Relaxed structures: NbWO4

In NbWO4, every Nb atom was replaced by Ti, V or Ta. Each began in the structure of NbWO4, and the atoms and the lattice relaxed within its symmetry.

NbWO4 (I-4m2), unstable to distortion according to a learned potential, relaxed in PBEsol (our DFT code):
{"group": "I-4m2", "cell": {"a": 3.974, "c": 8.43}, "sites": [["Nb", "2c", 0, 0.5, 0.25], ["O", "4e", 0, 0, 0.2487], ["O", "4f", 0, 0.5, 0.5033], ["W", "2a", 0, 0, 0]]}

NbWO4 (I-4m2), unstable to distortion according to a learned potential, relaxed in rev-vdW-DF2 (VASP):
{"group": "I-4m2", "cell": {"a": 3.997, "c": 8.486}, "sites": [["Nb", "2c", 0, 0.5, 0.25], ["O", "4e", 0, 0, 0.2492], ["O", "4f", 0, 0.5, 0.5031], ["W", "2a", 0, 0, 0]]}

NbWO4 (I-4m2), unstable to distortion according to a learned potential, relaxed in MS2 (VASP):
{"group": "I-4m2", "cell": {"a": 4.003, "c": 8.479}, "sites": [["Nb", "2c", 0, 0.5, 0.25], ["O", "4e", 0, 0, 0.2483], ["O", "4f", 0, 0.5, 0.5049], ["W", "2a", 0, 0, 0]]}

NbWO4 (I-4m2), unstable to distortion according to a learned potential, relaxed in vdW-DF-C09 (SIESTA):
{"group": "I-4m2", "cell": {"a": 3.985, "c": 8.405}, "sites": [["Nb", "2c", 0, 0.5, 0.25], ["O", "4e", 0, 0, 0.2504], ["O", "4f", 0, 0.5, 0.5048], ["W", "2a", 0, 0, 0]]}

TiWO4 (I-4m2), relaxed in rev-vdW-DF2 (VASP):
{"group": "I-4m2", "cell": {"a": 3.921, "c": 8.584}, "sites": [["O", "4e", 0, 0, 0.2399], ["O", "4f", 0, 0.5, 0.0049], ["Ti", "2c", 0, 0.5, 0.25], ["W", "2a", 0, 0, 0]]}

TiWO4 (I-4m2), relaxed in MS2 (VASP):
{"group": "I-4m2", "cell": {"a": 3.909, "c": 8.574}, "sites": [["O", "4e", 0, 0, 0.2394], ["O", "4f", 0, 0.5, 0.0052], ["Ti", "2c", 0, 0.5, 0.25], ["W", "2a", 0, 0, 0]]}

TiWO4 (I-4m2), relaxed in vdW-DF-C09 (SIESTA):
{"group": "I-4m2", "cell": {"a": 3.908, "c": 8.49}, "sites": [["O", "4e", 0, 0, 0.2419], ["O", "4f", 0, 0.5, 0.0038], ["Ti", "2c", 0, 0.5, 0.25], ["W", "2a", 0, 0, 0]]}

VWO4 (I-4m2), relaxed in r2SCAN (our DFT code) (doubtful):
{"group": "I-4m2", "cell": {"a": 3.87, "c": 8.265}, "sites": [["O", "4e", 0, 0, 0.2452], ["O", "4f", 0, 0.5, 0.002], ["V", "2c", 0, 0.5, 0.25], ["W", "2a", 0, 0, 0]]}

VWO4 (I-4m2), relaxed in PBEsol (our DFT code):
{"group": "I-4m2", "cell": {"a": 3.862, "c": 8.187}, "sites": [["O", "4e", 0, 0, 0.2475], ["O", "4f", 0, 0.5, 0.0008], ["V", "2c", 0, 0.5, 0.25], ["W", "2a", 0, 0, 0]]}

VWO4 (I-4m2), relaxed in rev-vdW-DF2 (VASP):
{"group": "I-4m2", "cell": {"a": 3.889, "c": 8.253}, "sites": [["O", "4e", 0, 0, 0.2474], ["O", "4f", 0, 0.5, 0.001], ["V", "2c", 0, 0.5, 0.25], ["W", "2a", 0, 0, 0]]}

VWO4 (I-4m2), relaxed in MS2 (VASP):
{"group": "I-4m2", "cell": {"a": 3.876, "c": 8.214}, "sites": [["O", "4e", 0, 0, 0.2475], ["O", "4f", 0, 0.5, 0.5001], ["V", "2c", 0, 0.5, 0.25], ["W", "2a", 0, 0, 0]]}

VWO4 (I-4m2), relaxed in vdW-DF-C09 (SIESTA):
{"group": "I-4m2", "cell": {"a": 3.875, "c": 8.165}, "sites": [["O", "4e", 0, 0, 0.2496], ["O", "4f", 0, 0.5, 0.5003], ["V", "2c", 0, 0.5, 0.25], ["W", "2a", 0, 0, 0]]}

TaWO4 (I-4m2), relaxed in PBEsol (our DFT code):
{"group": "I-4m2", "cell": {"a": 3.977, "c": 8.44}, "sites": [["O", "4e", 0, 0, 0.2503], ["O", "4f", 0, 0.5, 0.5014], ["Ta", "2c", 0, 0.5, 0.25], ["W", "2a", 0, 0, 0]]}

TaWO4 (I-4m2), relaxed in rev-vdW-DF2 (VASP):
{"group": "I-4m2", "cell": {"a": 4.003, "c": 8.501}, "sites": [["O", "4e", 0, 0, 0.2507], ["O", "4f", 0, 0.5, 0.5012], ["Ta", "2c", 0, 0.5, 0.25], ["W", "2a", 0, 0, 0]]}

TaWO4 (I-4m2), relaxed in MS2 (VASP):
{"group": "I-4m2", "cell": {"a": 3.983, "c": 8.453}, "sites": [["O", "4e", 0, 0, 0.2508], ["O", "4f", 0, 0.5, 0.5016], ["Ta", "2c", 0, 0.5, 0.25], ["W", "2a", 0, 0, 0]]}

TaWO4 (I-4m2), relaxed in vdW-DF-C09 (SIESTA):
{"group": "I-4m2", "cell": {"a": 3.985, "c": 8.416}, "sites": [["O", "4e", 0, 0, 0.252], ["O", "4f", 0, 0.5, 0.5026], ["Ta", "2c", 0, 0.5, 0.25], ["W", "2a", 0, 0, 0]]}

TiWO4 (I-4m2), held on the lattice of NbWO4, relaxed in r2SCAN (our DFT code):
{"group": "I-4m2", "cell": {"a": 3.983, "c": 8.5}, "sites": [["O", "4e", 0, 0, 0.2379], ["O", "4f", 0, 0.5, 0.0067], ["Ti", "2c", 0, 0.5, 0.25], ["W", "2a", 0, 0, 0]]}

TiWO4 (I-4m2), held on the lattice of NbWO4, relaxed in PBEsol (our DFT code):
{"group": "I-4m2", "cell": {"a": 3.974, "c": 8.43}, "sites": [["O", "4e", 0, 0, 0.2397], ["O", "4f", 0, 0.5, 0.0053], ["Ti", "2c", 0, 0.5, 0.25], ["W", "2a", 0, 0, 0]]}

TiWO4 (I-4m2), held on the lattice of NbWO4, relaxed in rev-vdW-DF2 (VASP):
{"group": "I-4m2", "cell": {"a": 3.997, "c": 8.485}, "sites": [["O", "4e", 0, 0, 0.2402], ["O", "4f", 0, 0.5, 0.0052], ["Ti", "2c", 0, 0.5, 0.25], ["W", "2a", 0, 0, 0]]}

TiWO4 (I-4m2), held on the lattice of NbWO4, relaxed in MS2 (VASP):
{"group": "I-4m2", "cell": {"a": 4.003, "c": 8.478}, "sites": [["O", "4e", 0, 0, 0.2392], ["O", "4f", 0, 0.5, 0.0059], ["Ti", "2c", 0, 0.5, 0.25], ["W", "2a", 0, 0, 0]]}

TiWO4 (I-4m2), held on the lattice of NbWO4, relaxed in vdW-DF-C09 (SIESTA):
{"group": "I-4m2", "cell": {"a": 3.985, "c": 8.405}, "sites": [["O", "4e", 0, 0, 0.242], ["O", "4f", 0, 0.5, 0.0042], ["Ti", "2c", 0, 0.5, 0.25], ["W", "2a", 0, 0, 0]]}
